Relaxed structures: NaBa2RuO6

The outermost plane of O on both faces of a (110) film of NaBa2RuO6 was replaced by C, N or S. The film has 40 atoms in its cell. They relaxed, at the in-plane lattice that an earlier step gave it.

A (110) film of NaBa2RuO6, about 12 Å thick, spin-polarized, relaxed in PBEsol:
40
Lattice="5.7886 0 0 0 8.1864 0 0 0 24.332" pbc="T T F"
O 1.45 0 6.697
O 4.339 0 6.697
Ru 2.894 0 7.734
Na 2.894 4.093 7.743
O 2.894 1.883 7.82
O 2.894 6.303 7.82
Ba 0 1.844 8.083
Ba 0 6.343 8.083
O 1.608 0 9.246
O 4.181 0 9.246
O 1.28 4.093 9.239
O 4.509 4.093 9.239
Ru 0 4.093 10.646
Ba 2.894 2.003 10.681
O 0 2.206 10.684
O 0 5.98 10.684
Ba 2.894 6.183 10.681
Na 0 0 10.84
O 1.354 4.093 11.913
O 4.434 4.093 11.913
O 1.54 0 12.419
O 4.249 0 12.419
Na 2.894 4.093 13.492
O 2.894 1.887 13.648
O 2.894 6.299 13.648
Ru 2.894 0 13.687
Ba 0 2.09 13.651
Ba 0 6.096 13.651
O 1.614 0 15.093
O 4.174 0 15.093
O 1.287 4.093 15.086
O 4.502 4.093 15.086
Ba 2.894 2.249 16.249
Ba 2.894 5.937 16.249
O 0 2.21 16.512
O 0 5.976 16.512
Na 0 0 16.589
Ru 0 4.093 16.599
O 1.445 4.093 17.635
O 4.344 4.093 17.635

A (110) film of NaBa2RuO6, about 12 Å thick, spin-polarized, relaxed in r2SCAN:
40
Lattice="5.7886 0 0 0 8.1864 0 0 0 24.332" pbc="T T F"
O 1.449 0 6.617
O 4.339 0 6.617
Ru 2.894 0 7.639
O 2.894 1.885 7.731
Na 2.894 4.093 7.739
O 2.894 6.301 7.731
Ba 0 1.866 8.019
Ba 0 6.32 8.019
O 1.602 0 9.168
O 4.186 0 9.168
O 1.289 4.093 9.25
O 4.499 4.093 9.25
Ba 2.894 2.002 10.657
O 0 2.206 10.679
Ru 0 4.093 10.659
O 0 5.98 10.679
Ba 2.894 6.184 10.657
Na 0 0 10.796
O 1.352 4.093 11.927
O 4.436 4.093 11.927
O 1.542 0 12.405
O 4.247 0 12.405
Na 2.894 4.093 13.536
Ru 2.894 0 13.673
O 2.894 1.887 13.653
Ba 0 2.091 13.675
Ba 0 6.096 13.675
O 2.894 6.299 13.653
O 1.605 0 15.082
O 4.184 0 15.082
O 1.292 4.093 15.164
O 4.497 4.093 15.164
Ba 2.894 2.227 16.313
Ba 2.894 5.96 16.313
Na 0 0 16.593
O 0 2.208 16.601
O 0 5.979 16.601
Ru 0 4.093 16.693
O 1.445 4.093 17.715
O 4.344 4.093 17.715

A (110) film of NaBa2RuO6, about 12 Å thick, with C for the outermost O, spin-polarized, relaxed in PBEsol:
40
Lattice="5.7886 0 0 0 8.1864 0 0 0 23.9383" pbc="T T F"
C 2.257 0 5.761
C 3.532 0 5.761
Na 2.894 4.093 7.571
Ru 2.894 0 7.776
O 2.894 1.9 7.824
Ba 0 2.059 7.846
Ba 0 6.128 7.846
O 2.894 6.286 7.824
O 1.384 0 8.762
O 4.405 0 8.762
O 1.3 4.093 9.054
O 4.488 4.093 9.054
O 0 2.187 10.45
Ru 0 4.093 10.476
O 0 5.999 10.45
Na 0 0 10.569
Ba 2.894 2.151 10.61
Ba 2.894 6.035 10.61
O 1.347 4.093 11.807
O 4.442 4.093 11.807
O 1.547 0 12.131
O 4.241 0 12.131
Ba 0 1.942 13.328
Ba 0 6.245 13.328
Na 2.894 4.093 13.37
Ru 2.894 0 13.462
O 2.894 1.906 13.488
O 2.894 6.281 13.488
O 1.594 0 14.885
O 4.195 0 14.885
O 1.51 4.093 15.176
O 4.278 4.093 15.176
Ba 2.894 2.035 16.092
O 0 2.193 16.114
O 0 5.994 16.114
Ba 2.894 6.152 16.092
Ru 0 4.093 16.162
Na 0 0 16.367
C 0.637 4.093 18.177
C 5.151 4.093 18.177

A (110) film of NaBa2RuO6, about 12 Å thick, with C for the outermost O, spin-polarized, relaxed in r2SCAN:
40
Lattice="5.7886 0 0 0 8.1864 0 0 0 23.9383" pbc="T T F"
C 2.26 0 5.687
C 3.529 0 5.687
Na 2.894 4.093 7.569
Ru 2.894 0 7.729
O 2.894 1.901 7.755
Ba 0 2.073 7.775
Ba 0 6.113 7.775
O 2.894 6.285 7.755
O 1.392 0 8.723
O 4.397 0 8.723
O 1.3 4.093 9.038
O 4.488 4.093 9.038
O 0 2.194 10.427
O 0 5.992 10.427
Na 0 0 10.546
Ru 0 4.093 10.47
Ba 2.894 2.138 10.595
Ba 2.894 6.048 10.595
O 1.335 4.093 11.825
O 4.453 4.093 11.825
O 1.559 0 12.113
O 4.229 0 12.113
Ba 0 1.955 13.343
Ba 0 6.232 13.343
Na 2.894 4.093 13.392
Ru 2.894 0 13.468
O 2.894 1.899 13.512
O 2.894 6.287 13.512
O 1.594 0 14.901
O 4.194 0 14.901
O 1.502 4.093 15.215
O 4.286 4.093 15.215
Ba 2.894 2.02 16.164
O 0 2.192 16.183
Ru 0 4.093 16.209
O 0 5.994 16.183
Ba 2.894 6.166 16.164
Na 0 0 16.369
C 0.635 4.093 18.251
C 5.154 4.093 18.251

A (110) film of NaBa2RuO6, about 12 Å thick, with N for the outermost O, spin-polarized, relaxed in PBEsol:
40
Lattice="5.7886 0 0 0 8.1864 0 0 0 23.9383" pbc="T T F"
N 1.512 0 6.303
N 4.277 0 6.303
Ru 2.894 0 7.301
Na 2.894 4.093 7.547
O 2.894 1.871 7.737
O 2.894 6.316 7.737
Ba 0 1.821 7.879
Ba 0 6.365 7.879
O 1.513 0 9.02
O 4.275 0 9.02
O 1.266 4.093 9.058
O 4.522 4.093 9.058
Ba 2.894 1.939 10.397
Ba 2.894 6.248 10.397
O 0 2.227 10.52
Ru 0 4.093 10.459
O 0 5.959 10.52
Na 0 0 10.665
O 1.353 4.093 11.705
O 4.435 4.093 11.705
O 1.541 0 12.234
O 4.248 0 12.234
Na 2.894 4.093 13.274
O 2.894 1.866 13.418
O 2.894 6.321 13.418
Ru 2.894 0 13.479
Ba 0 2.154 13.542
Ba 0 6.032 13.542
O 1.628 0 14.881
O 4.161 0 14.881
O 1.381 4.093 14.919
O 4.408 4.093 14.919
Ba 2.894 2.272 16.06
Ba 2.894 5.914 16.06
O 0 2.222 16.201
O 0 5.964 16.201
Na 0 0 16.392
Ru 0 4.093 16.637
N 1.383 4.093 17.635
N 4.406 4.093 17.635

A (110) film of NaBa2RuO6, about 12 Å thick, with N for the outermost O, spin-polarized, relaxed in r2SCAN:
40
Lattice="5.7886 0 0 0 8.1864 0 0 0 23.9383" pbc="T T F"
N 1.52 0 6.221
N 4.269 0 6.221
Ru 2.894 0 7.251
O 2.894 1.879 7.64
Na 2.894 4.093 7.587
O 2.894 6.307 7.64
Ba 0 1.905 7.863
Ba 0 6.282 7.863
O 1.501 0 8.872
O 4.287 0 8.872
O 1.291 4.093 9.11
O 4.498 4.093 9.11
Ba 2.894 1.977 10.399
Ba 2.894 6.209 10.399
O 0 2.215 10.522
Ru 0 4.093 10.523
O 0 5.972 10.522
Na 0 0 10.571
O 1.347 4.093 11.778
O 4.442 4.093 11.778
O 1.547 0 12.161
O 4.241 0 12.161
Ru 2.894 0 13.415
O 2.894 1.878 13.416
Na 2.894 4.093 13.367
O 2.894 6.308 13.416
Ba 0 2.116 13.54
Ba 0 6.071 13.54
O 1.604 0 14.829
O 4.185 0 14.829
O 1.393 4.093 15.067
O 4.396 4.093 15.067
Ba 2.894 2.189 16.075
Ba 2.894 5.998 16.075
O 0 2.214 16.299
O 0 5.972 16.299
Na 0 0 16.351
Ru 0 4.093 16.688
N 1.375 4.093 17.717
N 4.414 4.093 17.717

A (110) film of NaBa2RuO6, about 12 Å thick, with S for the outermost O, spin-polarized, relaxed in PBEsol:
40
Lattice="5.7886 0 0 0 8.1864 0 0 0 23.9383" pbc="T T F"
S 1.866 0 5.495
S 3.923 0 5.495
Na 2.894 4.093 7.545
Ru 2.894 0 7.676
O 2.894 1.886 7.698
O 2.894 6.301 7.698
Ba 0 1.995 7.898
Ba 0 6.191 7.898
O 1.434 0 8.87
O 4.355 0 8.87
O 1.297 4.093 9.059
O 4.491 4.093 9.059
O 0 2.194 10.49
Ru 0 4.093 10.483
O 0 5.992 10.49
Na 0 0 10.595
Ba 2.894 2.085 10.556
Ba 2.894 6.102 10.556
O 1.355 4.093 11.778
O 4.433 4.093 11.778
O 1.539 0 12.16
O 4.25 0 12.16
Na 2.894 4.093 13.343
O 2.894 1.899 13.448
Ba 0 2.008 13.383
Ba 0 6.178 13.383
O 2.894 6.288 13.448
Ru 2.894 0 13.455
O 1.597 0 14.879
O 4.192 0 14.879
O 1.46 4.093 15.068
O 4.328 4.093 15.068
Ba 2.894 2.098 16.041
Ba 2.894 6.088 16.041
O 0 2.208 16.24
O 0 5.979 16.24
Ru 0 4.093 16.263
Na 0 0 16.393
S 1.028 4.093 18.443
S 4.76 4.093 18.443

A (110) film of NaBa2RuO6, about 12 Å thick, with S for the outermost O, spin-polarized, relaxed in r2SCAN:
40
Lattice="5.7886 0 0 0 8.1864 0 0 0 23.9383" pbc="T T F"
S 1.879 0 5.336
S 3.91 0 5.336
Na 2.894 4.093 7.544
Ru 2.894 0 7.584
O 2.894 1.894 7.573
O 2.894 6.293 7.573
Ba 0 2.016 7.843
Ba 0 6.171 7.843
O 1.455 0 8.81
O 4.333 0 8.81
O 1.306 4.093 9.061
O 4.483 4.093 9.061
Ba 2.894 2.072 10.528
O 0 2.199 10.471
Ru 0 4.093 10.49
O 0 5.988 10.471
Ba 2.894 6.114 10.528
Na 0 0 10.557
O 1.346 4.093 11.801
O 4.443 4.093 11.801
O 1.548 0 12.137
O 4.24 0 12.137
Ru 2.894 0 13.448
Ba 0 2.021 13.41
Na 2.894 4.093 13.381
Ba 0 6.165 13.41
O 2.894 1.895 13.467
O 2.894 6.292 13.467
O 1.588 0 14.877
O 4.2 0 14.877
O 1.439 4.093 15.128
O 4.35 4.093 15.128
Ba 2.894 2.078 16.095
Ba 2.894 6.109 16.095
Na 0 0 16.395
O 0 2.199 16.365
Ru 0 4.093 16.355
O 0 5.987 16.365
S 1.015 4.093 18.603
S 4.773 4.093 18.603
